Relaxed structures: HfGaSe

In HfGaSe, every Ga atom was replaced by Al or In. Each began in the structure of HfGaSe, and the atoms and the lattice relaxed within its symmetry.

HfGaSe (P4/nmm), relaxed in PBEsol (our DFT code):
{"group": "P4/nmm", "origin": 2, "cell": {"a": 3.63, "c": 8.349}, "sites": [["Ga", "2a", 0.25, 0.75, 0], ["Hf", "2c", 0.25, 0.25, 0.7282], ["Se", "2c", 0.25, 0.25, 0.3837]]}

HfGaSe (P4/nmm), relaxed in optB86b-vdW (VASP):
{"group": "P4/nmm", "origin": 2, "cell": {"a": 3.656, "c": 8.401}, "sites": [["Ga", "2a", 0.25, 0.75, 0], ["Hf", "2c", 0.25, 0.25, 0.7291], ["Se", "2c", 0.25, 0.25, 0.383]]}

HfGaSe (P4/nmm), relaxed in vdW-DF3-opt2 (Quantum ESPRESSO):
{"group": "P4/nmm", "origin": 2, "cell": {"a": 3.652, "c": 8.38}, "sites": [["Ga", "2a", 0.25, 0.75, 0], ["Hf", "2c", 0.25, 0.25, 0.729], ["Se", "2c", 0.25, 0.25, 0.3828]]}

HfGaSe (P4/nmm), relaxed in SCAN (VASP):
{"group": "P4/nmm", "origin": 2, "cell": {"a": 3.633, "c": 8.38}, "sites": [["Ga", "2a", 0.25, 0.75, 0], ["Hf", "2c", 0.25, 0.25, 0.7297], ["Se", "2c", 0.25, 0.25, 0.3818]]}

HfGaSe (P4/nmm), relaxed in HSE06 (our DFT code):
{"group": "P4/nmm", "origin": 2, "cell": {"a": 3.658, "c": 8.456}, "sites": [["Ga", "2a", 0.25, 0.75, 0], ["Hf", "2c", 0.25, 0.25, 0.7272], ["Se", "2c", 0.25, 0.25, 0.3849]]}

HfGaSe (P4/nmm), relaxed in HSEsol+SOC (our DFT code):
{"group": "P4/nmm", "origin": 2, "cell": {"a": 3.624, "c": 8.374}, "sites": [["Ga", "2a", 0.25, 0.75, 0], ["Hf", "2c", 0.25, 0.25, 0.7272], ["Se", "2c", 0.25, 0.25, 0.3852]]}

HfAlSe (P4/nmm), relaxed in optB86b-vdW (VASP):
{"group": "P4/nmm", "origin": 2, "cell": {"a": 3.676, "c": 8.535}, "sites": [["Al", "2a", 0.25, 0.75, 0], ["Hf", "2c", 0.25, 0.25, 0.7251], ["Se", "2c", 0.25, 0.25, 0.3836]]}

HfAlSe (P4/nmm), relaxed in vdW-DF3-opt2 (Quantum ESPRESSO):
{"group": "P4/nmm", "origin": 2, "cell": {"a": 3.67, "c": 8.519}, "sites": [["Al", "2a", 0.25, 0.75, 0], ["Hf", "2c", 0.25, 0.25, 0.7252], ["Se", "2c", 0.25, 0.25, 0.3833]]}

HfAlSe (P4/nmm), relaxed in SCAN (VASP):
{"group": "P4/nmm", "origin": 2, "cell": {"a": 3.658, "c": 8.525}, "sites": [["Al", "2a", 0.25, 0.75, 0], ["Hf", "2c", 0.25, 0.25, 0.7252], ["Se", "2c", 0.25, 0.25, 0.3827]]}

HfAlSe (P4/nmm), relaxed in HSE06 (our DFT code):
{"group": "P4/nmm", "origin": 2, "cell": {"a": 3.673, "c": 8.561}, "sites": [["Al", "2a", 0.25, 0.75, 0], ["Hf", "2c", 0.25, 0.25, 0.7241], ["Se", "2c", 0.25, 0.25, 0.3849]]}

HfAlSe (P4/nmm), relaxed in HSEsol+SOC (our DFT code):
{"group": "P4/nmm", "origin": 2, "cell": {"a": 3.645, "c": 8.489}, "sites": [["Al", "2a", 0.25, 0.75, 0], ["Hf", "2c", 0.25, 0.25, 0.7235], ["Se", "2c", 0.25, 0.25, 0.3852]]}

HfInSe (P4/nmm), relaxed in PBEsol (our DFT code):
{"group": "P4/nmm", "origin": 2, "cell": {"a": 3.826, "c": 8.513}, "sites": [["Hf", "2c", 0.25, 0.25, 0.713], ["In", "2a", 0.25, 0.75, 0], ["Se", "2c", 0.25, 0.25, 0.3855]]}

HfInSe (P4/nmm), relaxed in optB86b-vdW (VASP):
{"group": "P4/nmm", "origin": 2, "cell": {"a": 3.855, "c": 8.559}, "sites": [["Hf", "2c", 0.25, 0.25, 0.7136], ["In", "2a", 0.25, 0.75, 0], ["Se", "2c", 0.25, 0.25, 0.385]]}

HfInSe (P4/nmm), relaxed in vdW-DF3-opt2 (Quantum ESPRESSO):
{"group": "P4/nmm", "origin": 2, "cell": {"a": 3.849, "c": 8.549}, "sites": [["Hf", "2c", 0.25, 0.25, 0.7134], ["In", "2a", 0.25, 0.75, 0], ["Se", "2c", 0.25, 0.25, 0.385]]}

HfInSe (P4/nmm), relaxed in SCAN (VASP):
{"group": "P4/nmm", "origin": 2, "cell": {"a": 3.842, "c": 8.517}, "sites": [["Hf", "2c", 0.25, 0.25, 0.7142], ["In", "2a", 0.25, 0.75, 0], ["Se", "2c", 0.25, 0.25, 0.3851]]}

HfInSe (P4/nmm), relaxed in HSE06 (our DFT code):
{"group": "P4/nmm", "origin": 2, "cell": {"a": 3.854, "c": 8.597}, "sites": [["Hf", "2c", 0.25, 0.25, 0.7133], ["In", "2a", 0.25, 0.75, 0], ["Se", "2c", 0.25, 0.25, 0.3861]]}

HfInSe (P4/nmm), relaxed in HSEsol+SOC (our DFT code):
{"group": "P4/nmm", "origin": 2, "cell": {"a": 3.814, "c": 8.52}, "sites": [["Hf", "2c", 0.25, 0.25, 0.7135], ["In", "2a", 0.25, 0.75, 0], ["Se", "2c", 0.25, 0.25, 0.3861]]}

HfAlSe (P4/nmm), held on the lattice of HfGaSe, relaxed in r2SCAN (our DFT code):
{"group": "P4/nmm", "origin": 2, "cell": {"a": 3.655, "c": 8.469}, "sites": [["Al", "2a", 0.25, 0.75, 0], ["Hf", "2c", 0.25, 0.25, 0.7248], ["Se", "2c", 0.25, 0.25, 0.3828]]}

HfAlSe (P4/nmm), held on the lattice of HfGaSe, relaxed in PBEsol (our DFT code):
{"group": "P4/nmm", "origin": 2, "cell": {"a": 3.63, "c": 8.349}, "sites": [["Al", "2a", 0.25, 0.75, 0], ["Hf", "2c", 0.25, 0.25, 0.7239], ["Se", "2c", 0.25, 0.25, 0.3836]]}

HfAlSe (P4/nmm), held on the lattice of HfGaSe, relaxed in optB86b-vdW (VASP):
{"group": "P4/nmm", "origin": 2, "cell": {"a": 3.656, "c": 8.402}, "sites": [["Al", "2a", 0.25, 0.75, 0], ["Hf", "2c", 0.25, 0.25, 0.7248], ["Se", "2c", 0.25, 0.25, 0.3832]]}

HfAlSe (P4/nmm), held on the lattice of HfGaSe, relaxed in vdW-DF3-opt2 (Quantum ESPRESSO):
{"group": "P4/nmm", "origin": 2, "cell": {"a": 3.651, "c": 8.38}, "sites": [["Al", "2a", 0.25, 0.75, 0], ["Hf", "2c", 0.25, 0.25, 0.7249], ["Se", "2c", 0.25, 0.25, 0.3828]]}

HfAlSe (P4/nmm), held on the lattice of HfGaSe, relaxed in SCAN (VASP):
{"group": "P4/nmm", "origin": 2, "cell": {"a": 3.633, "c": 8.381}, "sites": [["Al", "2a", 0.25, 0.75, 0], ["Hf", "2c", 0.25, 0.25, 0.7246], ["Se", "2c", 0.25, 0.25, 0.3829]]}

HfAlSe (P4/nmm), held on the lattice of HfGaSe, relaxed in HSE06 (our DFT code):
{"group": "P4/nmm", "origin": 2, "cell": {"a": 3.658, "c": 8.454}, "sites": [["Al", "2a", 0.25, 0.75, 0], ["Hf", "2c", 0.25, 0.25, 0.7236], ["Se", "2c", 0.25, 0.25, 0.385]]}

HfAlSe (P4/nmm), held on the lattice of HfGaSe, relaxed in HSEsol+SOC (our DFT code):
{"group": "P4/nmm", "origin": 2, "cell": {"a": 3.624, "c": 8.375}, "sites": [["Al", "2a", 0.25, 0.75, 0], ["Hf", "2c", 0.25, 0.25, 0.7231], ["Se", "2c", 0.25, 0.25, 0.3852]]}
